Crystal record: Cd2Hg2S3Se (R3m)

The starting structure is that of CdS (F-43m), with 1/2 of the Cd replaced by Hg and 1/4 of the S replaced by Se in one ordered arrangement.

PBE: plane-wave DFT, gave the structure
MACE-MPA-0: machine-learned potential, relaxed for itself
r2SCAN+rVV10: meta-GGA DFT, relaxed for itself

Computing times, on virtual CPUs of a shared Intel Xeon (Granite Rapids) server
Method | k-points | One run
PBE | 10×10×10 | 2.2 min on 4 CPUs
r2SCAN+rVV10 | 10×10×10 | 88 s on 4 CPUs
MACE-MPA-0 | n/a | under 1 s on 1 CPU
One run is the wall time to compute the 8-atom cell from scratch, at fixed geometry with those k-points, plus any analysis of its bands, orbitals and charges, which differs between methods.

Spin-orbit coupling is left out of the properties listed below, though the crystal holds Hg. The formation energy's elemental references include the S8 molecule.

The crystal is trigonal (R3m). Its primitive cell in fractional coordinates:
a, b, c = 4.264, 4.264, 14.115 Å; α, β, γ = 98.69°, 98.69°, 60°
S 0.9361 0.9361 0.8082
S 0.1868 0.1868 0.5603
S 0.4394 0.4394 0.3181
Se 0.6877 0.6877 0.063
Cd 0.9976 0.9976 0.9927
Cd 0.5011 0.5011 0.5032
Hg 0.249 0.249 0.7471
Hg 0.7524 0.7524 0.2573

Method | Band gap (eV) | Formation energy (eV/atom) | Volume per atom (Å³) | Bulk modulus (GPa)
PBE | 0.00 | −0.398 | 27.35 | n/a
MACE-MPA-0 | n/a | −0.389 | 27.67 | 46
r2SCAN+rVV10 | 0.28 | −0.516 | 26.12 | n/a

It has no band gap in PBE.

At 0 K, MACE-MPA-0 finds no imaginary vibration in a supercell of 32 atoms.